Relaxed structures: NbSi2

Films of NbSi2 with (0001) faces were cut to different thicknesses. Each has the bulk's composition, and bare surfaces. The in-plane lattice was held at the bulk's, and all atoms relaxed.

The (0001) surface of NbSi2 (P6422), 6.6 Å film, relaxed in PBEsol (Quantum ESPRESSO):
9
Lattice="4.7685 0 0 -2.3843 4.1297 0 0 0 17.3814" pbc="T T F"
Si 1.224 0.675 6.464
Si 1.161 3.455 6.464
Nb -1.192 2.065 6.565
Si 3.637 0.653 8.691
Nb 1.192 2.065 8.691
Si -1.253 3.477 8.691
Nb 2.384 0 10.816
Si -0.028 1.397 10.917
Si 2.412 2.732 10.917

The (0001) surface of NbSi2 (P6422), 11.0 Å film, relaxed in PBEsol (Quantum ESPRESSO):
15
Lattice="4.7685 0 0 -2.3843 4.1297 0 0 0 21.7627" pbc="T T F"
Si 1.218 0.701 6.468
Nb -1.192 2.065 6.54
Si 1.166 3.429 6.468
Si 3.635 0.673 8.668
Nb 1.192 2.065 8.716
Si -1.251 3.457 8.668
Nb 2.384 0 10.881
Si 0 1.321 10.881
Si 2.384 2.808 10.881
Nb -1.192 2.065 13.047
Si 1.133 0.673 13.095
Si 1.251 3.457 13.095
Nb 1.192 2.065 15.223
Si 3.55 0.701 15.294
Si -1.166 3.429 15.294
